Relaxed structures: LiAuCuIn

Films of LiAuCuIn with (110) faces were cut to different thicknesses. Each has the bulk's composition, and bare surfaces. The in-plane lattice was held at the bulk's, and all atoms relaxed.

The (110) surface of LiAuCuIn (F-43m), 4.4 Å film, relaxed in PBEsol (VASP):
8
Lattice="6.2382 0 0 0 4.4111 0 0 0 15.2054" pbc="T T F"
Li 4.443 0 5.946
In 0.182 2.206 6.448
Cu 1.718 0 6.548
Au 3.014 2.206 6.851
Au 6.133 0 8.355
Cu 4.838 2.206 8.658
In 3.301 0 8.758
Li 1.324 2.206 9.26

The (110) surface of LiAuCuIn (F-43m), 6.6 Å film, relaxed in PBEsol (VASP):
12
Lattice="6.2382 0 0 0 4.4111 0 0 0 17.4109" pbc="T T F"
Li 4.427 0 5.916
In 0.042 2.206 6.384
Cu 1.616 0 6.675
Au 3.105 2.206 6.687
In 3.359 0 8.705
Au 6.197 0 8.705
Li 1.523 2.206 8.705
Cu 4.851 2.206 8.705
Cu 1.616 0 10.736
Au 3.105 2.206 10.724
In 0.042 2.206 11.027
Li 4.427 0 11.495

The (110) surface of LiAuCuIn (F-43m), 8.8 Å film, relaxed in PBEsol (VASP):
16
Lattice="6.2382 0 0 0 4.4111 0 0 0 19.6163" pbc="T T F"
Li 4.405 0 5.677
Cu 1.573 0 6.523
In 6.183 2.206 6.482
Au 3.122 2.206 6.653
In 3.341 0 8.463
Au 6.194 0 8.555
Li 1.579 2.206 8.798
Cu 4.795 2.206 9.018
Cu 1.676 0 10.598
Li 4.698 0 10.818
Au 3.075 2.206 11.061
In 0.222 2.206 11.153
Au 0.003 0 12.963
In 3.064 0 13.134
Cu 4.692 2.206 13.094
Li 1.286 2.206 13.939
